Relaxed structures: V2O5

Sheets with different numbers of (001) layers were taken from layered V2O5, stacked as in the bulk. Each sheet stands free in vacuum, and its atoms and in-plane lattice relaxed.

A sheet of V2O5 (Pmmn), 1 layer, relaxed in PBE+D3(BJ):
14
Lattice="11.3055 0 0 0 3.5658 0 0 0 17.1602" pbc="T T F"
O 3.903 1.783 6.388
O 7.402 1.783 6.388
V 3.938 1.783 7.961
V 7.367 1.783 7.961
O 3.606 0 8.496
O 7.699 0 8.496
O 5.653 1.783 8.465
O 0 0 8.695
O 2.046 1.783 8.664
O 9.259 1.783 8.664
V 1.715 0 9.199
V 9.591 0 9.199
O 1.749 0 10.772
O 9.556 0 10.772

A sheet of V2O5 (Pmmn), 2 layers, relaxed in PBE+D3(BJ):
28
Lattice="11.4304 0 0 0 3.556 0 0 0 21.5646" pbc="T T F"
O 3.947 1.778 6.41
O 7.483 1.778 6.41
V 3.988 1.778 7.984
V 7.443 1.778 7.984
O 5.715 1.778 8.42
O 0 0 8.514
O 3.608 0 8.493
O 7.823 0 8.493
O 2.029 1.778 8.586
O 9.401 1.778 8.586
V 1.69 0 9.097
V 9.74 0 9.097
O 1.622 0 10.678
O 9.808 0 10.678
O 4.093 1.778 10.886
O 7.337 1.778 10.886
V 4.025 1.778 12.468
V 7.405 1.778 12.468
O 3.686 0 12.978
O 7.744 0 12.978
O 0 0 13.145
O 2.108 1.778 13.071
O 5.715 1.778 13.051
O 9.323 1.778 13.071
V 1.727 0 13.581
V 9.703 0 13.581
O 1.768 0 15.154
O 9.662 0 15.154
